Relaxed structures: NiAu2Zn

In NiAu2Zn, every Ni atom was replaced by Cu, Pd or Pt. Each began in the structure of NiAu2Zn, and the atoms and the lattice relaxed within its symmetry.

NiAu2Zn (P4mm), relaxed in PBEsol (our DFT code) (doubtful: two programs disagree under PBEsol):
{"group": "P4mm", "cell": {"a": 2.88, "c": 6.918}, "sites": [["Au", "1a", 0, 0, 0.4542], ["Au", "1b", 0.5, 0.5, 0.7562], ["Ni", "1a", 0, 0, 0.0002], ["Zn", "1b", 0.5, 0.5, 0.1974]]}

NiAu2Zn (P4mm), relaxed in r2SCAN+rVV10 (VASP):
{"group": "P4mm", "cell": {"a": 2.9, "c": 6.906}, "sites": [["Au", "1a", 0, 0, 0.4528], ["Au", "1b", 0.5, 0.5, 0.7576], ["Ni", "1a", 0, 0, 0.0011], ["Zn", "1b", 0.5, 0.5, 0.1965]]}

CuAu2Zn (P4mm), unstable to distortion according to a learned potential, relaxed in PBEsol (our DFT code):
{"group": "P4mm", "cell": {"a": 3.131, "c": 6.025}, "sites": [["Au", "1a", 0, 0, 0.4509], ["Au", "1b", 0.5, 0.5, 0.7566], ["Cu", "1a", 0, 0, 0.9938], ["Zn", "1b", 0.5, 0.5, 0.2067]]}

CuAu2Zn (P4mm), unstable to distortion according to a learned potential, relaxed in r2SCAN+rVV10 (VASP):
{"group": "P4mm", "cell": {"a": 3.146, "c": 6.051}, "sites": [["Au", "1a", 0, 0, 0.4494], ["Au", "1b", 0.5, 0.5, 0.7581], ["Cu", "1a", 0, 0, 0.9941], ["Zn", "1b", 0.5, 0.5, 0.2064]]}

PdAu2Zn (P4mm), relaxed in PBEsol (our DFT code) (doubtful: two programs disagree under PBEsol):
{"group": "P4mm", "cell": {"a": 2.884, "c": 7.411}, "sites": [["Au", "1a", 0, 0, 0.4562], ["Au", "1b", 0.5, 0.5, 0.737], ["Pd", "1a", 0, 0, 0.0009], ["Zn", "1b", 0.5, 0.5, 0.2139]]}

PdAu2Zn (P4mm), relaxed in r2SCAN+rVV10 (VASP):
{"group": "P4mm", "cell": {"a": 2.941, "c": 7.249}, "sites": [["Au", "1a", 0, 0, 0.4536], ["Au", "1b", 0.5, 0.5, 0.7369], ["Pd", "1a", 0, 0, 0.0033], ["Zn", "1b", 0.5, 0.5, 0.2142]]}

PtAu2Zn (P4mm), relaxed in r2SCAN+rVV10 (VASP):
{"group": "P4mm", "cell": {"a": 2.878, "c": 7.62}, "sites": [["Au", "1a", 0, 0, 0.4568], ["Au", "1b", 0.5, 0.5, 0.7347], ["Pt", "1a", 0, 0, 0.0017], ["Zn", "1b", 0.5, 0.5, 0.2148]]}

PtAu2Zn (P4mm), held on the lattice of NiAu2Zn, relaxed in r2SCAN (our DFT code) (doubtful: two programs disagree under PBEsol):
{"group": "P4mm", "cell": {"a": 2.91, "c": 6.916}, "sites": [["Au", "1a", 0, 0, 0.4541], ["Au", "1b", 0.5, 0.5, 0.7315], ["Pt", "1a", 0, 0, 0.0039], ["Zn", "1b", 0.5, 0.5, 0.2185]]}

PtAu2Zn (P4mm), held on the lattice of NiAu2Zn, relaxed in PBEsol (our DFT code) (doubtful: two programs disagree under PBEsol):
{"group": "P4mm", "cell": {"a": 2.88, "c": 6.918}, "sites": [["Au", "1a", 0, 0, 0.4549], ["Au", "1b", 0.5, 0.5, 0.7312], ["Pt", "1a", 0, 0, 0.0024], ["Zn", "1b", 0.5, 0.5, 0.2195]]}

PtAu2Zn (P4mm), held on the lattice of NiAu2Zn, relaxed in r2SCAN+rVV10 (VASP):
{"group": "P4mm", "cell": {"a": 2.901, "c": 6.901}, "sites": [["Au", "1a", 0, 0, 0.4543], ["Au", "1b", 0.5, 0.5, 0.7312], ["Pt", "1a", 0, 0, 0.0034], ["Zn", "1b", 0.5, 0.5, 0.2191]]}
